Trigonal MgCdZnS3 from first principles

The starting structure is that of ZnS (R3m), with 1/3 of the Zn replaced by Cd and 1/3 of the Zn replaced by Mg in one ordered arrangement.

How was it computed?
r2SCAN: meta-GGA DFT (our DFT code), gave the structure
HSE06: hybrid DFT (our DFT code), at the r2SCAN geometry

Computing times, on virtual CPUs of a shared AMD EPYC server
Method | k-points | One run
r2SCAN (our DFT code) | 7×7×7 | 72 s on 1 CPU
TPSS (VASP) | 7×7×7 | not given
LMBJ (VASP) | 7×7×7 | not given
HSE06 (our DFT code) | 4×4×4 | 63 s on 1 CPU
HISS (our DFT code) | 4×4×4 | 60 s on 1 CPU
One run is the wall time to compute the 6-atom cell from scratch, at fixed geometry with those k-points, plus any analysis of its bands, orbitals and charges, which differs between methods.

The formation energy's elemental references include the S8 molecule. For the thermal conductivity, force constants were fitted to randomly displaced supercells, with k-meshes of their own, for the phonons' Boltzmann equation with three-phonon, four-phonon and isotope scattering. The crystal is perfect, ordered and at its 0 K volume, and conduction and scattering by electrons are left out. With r2SCAN or PBEsol, half of about 90 measured crystals came within a fifth and nine in ten within a factor of 2, not counting the softest and most anharmonic, for which no value is given. A random alloy can conduct several times less than an ordered one, and tens of times less if its masses differ widely. A learned potential lacks long-range dipole forces, and is typically 10 to 25% from DFT.

Where are the atoms?
The crystal is trigonal (R3m). Its primitive cell in extended XYZ format, in Å:
6
Lattice="-3.9844 0 0 1.9922 -3.4506 0 1.9922 1.1502 9.8214" pbc="T T T"
Mg 1.992 -1.15 6.644
S 0 -2.3 7.442
S -1.992 -1.15 4.198
S 0 -2.3 0.661
Zn 0 -2.3 9.775
Cd 0 -2.3 3.199

What does the calculation predict?
Band gap (eV): r2SCAN gives 2.29, HSE06 gives 2.87
Formation energy (eV/atom): r2SCAN gives −1.141
Volume per atom (Å³): r2SCAN gives 22.51
Mean lattice thermal conductivity at 300 K (W/(m K)): r2SCAN gives 8.96

In r2SCAN the gap is direct; the valence edge is mainly S p; the conduction edge is mainly Zn s and S s. LDA in the program Quantum ESPRESSO disagrees on the band gap, giving 1.52 eV.

What is known of its stability?
At 0 K, r2SCAN finds no imaginary vibration at the zone centre.